Tetragonal Ba2InNbO6 from first principles

This crystal was modelled from Ba2InVO6 (P4/mmm; itself made from BaSnO3 by substitution) by replacing V by Nb.

How was it computed?
PBE: plane-wave DFT (VASP), gave the structure
PET-OMAD-S: machine-learned potential, relaxed for itself

Computing times, on virtual CPUs of a shared server
Method | k-points | One run
PBE (VASP) | 7×7×4 | 2.6 min on 1 CPU
PET-OMAD-S | n/a | under 1 s on 1 CPU
One run is the wall time to compute the 10-atom cell from scratch, at fixed geometry with those k-points, plus any analysis of its bands, orbitals and charges, which differs between methods.

A machine-learned potential finds that this structure, once disturbed, distorts and gains at least 12 meV per atom.

Where are the atoms?
The crystal is tetragonal (P4/mmm). Its primitive cell in POSCAR format:
Ba2InNbO6
1.0
4.1793 0 0
0 4.1793 0
0 0 8.5366
O Nb In Ba
6 1 1 2
Direct
0.5 0 0
0 0.5 0
0 0 0.2271
0.5 0 0.5
0 0.5 0.5
0 0 0.7729
0 0 0
0 0 0.5
0.5 0.5 0.2669
0.5 0.5 0.7331

Nb has 6 O at 1.94 to 2.09 Å; In has 6 O at 2.09 to 2.33 Å.

What does the calculation predict?
Property | PBE | PET-OMAD-S
Band gap (eV) | 0.29 | n/a
Formation energy (eV/atom) | −2.549 | n/a
Volume per atom (Å³) | 14.91 | 14.30
Bulk modulus (GPa) | n/a | 142

What is known of its stability?
At 0 K, PET-OMAD-S finds it unstable, with imaginary vibration at the zone centre (down to 179i cm⁻¹).